Crystal record: SnGeSSe (P3m1)

This crystal was derived from Pb2SSe (P3m1; itself made from PbS by substitution) by making a 1 + 1 superlattice of Pb and Sn (0001) planes, then replacing Pb by Ge.

GPAW relaxed the cell in PBEsol, with GPAW's PBE PAW data sets, plane waves to 550 eV, Gaussian smearing of 0.02 eV. That geometry also served for the hybrid B3LYP (PySCF). A copy was also relaxed with the machine-learned potential SevenNet-l3i5 and PBE (VASP).

Computing times, on virtual CPUs of a shared server
Method | k-points | One run
PBEsol (GPAW) | 9×9×4 | 47 s on 2 CPUs
PBE (VASP) | 9×9×4 | not given
revTPSS (VASP) | 9×9×4 | not given
B3LYP (PySCF) | 5×5×2 | not given
SevenNet-l3i5 | n/a | under 1 s on 1 CPU
One run is the wall time to compute the 4-atom cell from scratch, at fixed geometry with those k-points, plus any analysis of its bands, orbitals and charges, which differs between methods.

The B3LYP k-mesh misses a band edge, which was reached by a step of 0.23 eV along the PBEsol bands. The formation energy's elemental references include the S8 molecule.

The crystal is trigonal (P3m1). Its primitive cell in extended XYZ format, in Å:
4
Lattice="3.7758 0 0 -1.8879 3.2699 0 0 0 7.7071" pbc="T T T"
S 1.888 1.09 6.453
Se 0 0 2.233
Sn 0 2.18 3.931
Ge 0 2.18 0.035

Sn has 3 Se at 2.76 Å; Ge has 3 S at 2.53 Å.

Property | Method and value
Band gap (eV) | PBEsol gives 0.00, B3LYP gives 0.32
Formation energy (eV/atom) | PBEsol gives −0.288, SevenNet-l3i5 gives −0.279, PBE gives −0.266
Volume per atom (Å³) | PBEsol gives 23.79, SevenNet-l3i5 gives 26.54, PBE gives 26.63
Bulk modulus (GPa) | PBEsol gives 29, SevenNet-l3i5 gives 31
Shear modulus (GPa) | PBEsol gives 15, SevenNet-l3i5 gives 7
Debye temperature from elasticity (K) | PBEsol gives 195, SevenNet-l3i5 gives 135
Highest TO phonon at Γ (cm⁻¹) | PBEsol gives 259, SevenNet-l3i5 gives 250

It has no band gap in PBEsol.

The polar vibrations of monochalcogenides of Ge, Sn or Pb are sensitive to the pseudopotential, the basis and, with a narrow gap or none, the k-mesh. Under one functional, two programs can differ on them by tens of cm⁻¹, and even on whether the cell is stable, so a difference between methods needn't come from the functional. At 0 K, PBEsol finds no imaginary vibration at the zone centre.